Relaxed structures: Cu2HgSnTe4

In Cu2HgSnTe4, every Sn atom was replaced by Si or Pb. Each began in the structure of Cu2HgSnTe4, and the atoms and the lattice relaxed within its symmetry.

Cu2HgSnTe4 (I-42m), relaxed in HSE06:
{"group": "I-42m", "cell": {"a": 6.28, "c": 12.359}, "sites": [["Cu", "4d", 0, 0.5, 0.25], ["Hg", "2a", 0, 0, 0], ["Sn", "2b", 0, 0, 0.5], ["Te", "8i", 0.2459, 0.2459, 0.6398]]}

Cu2HgSiTe4 (I-42m), relaxed in r2SCAN:
{"group": "I-42m", "cell": {"a": 6.151, "c": 11.844}, "sites": [["Cu", "4d", 0, 0.5, 0.25], ["Hg", "2a", 0, 0, 0], ["Si", "2b", 0, 0, 0.5], ["Te", "8i", 0.229, 0.229, 0.6352]]}

Cu2HgPbTe4 (I-42m), relaxed in PBEsol:
{"group": "I-42m", "cell": {"a": 6.227, "c": 12.49}, "sites": [["Cu", "4d", 0, 0.5, 0.25], ["Hg", "2a", 0, 0, 0], ["Pb", "2b", 0, 0, 0.5], ["Te", "8i", 0.2423, 0.2423, 0.1471]]}

Cu2HgPbTe4 (I-42m), relaxed in HSE06:
{"group": "I-42m", "cell": {"a": 6.327, "c": 12.467}, "sites": [["Cu", "4d", 0, 0.5, 0.25], ["Hg", "2a", 0, 0, 0], ["Pb", "2b", 0, 0, 0.5], ["Te", "8i", 0.2471, 0.2471, 0.1431]]}
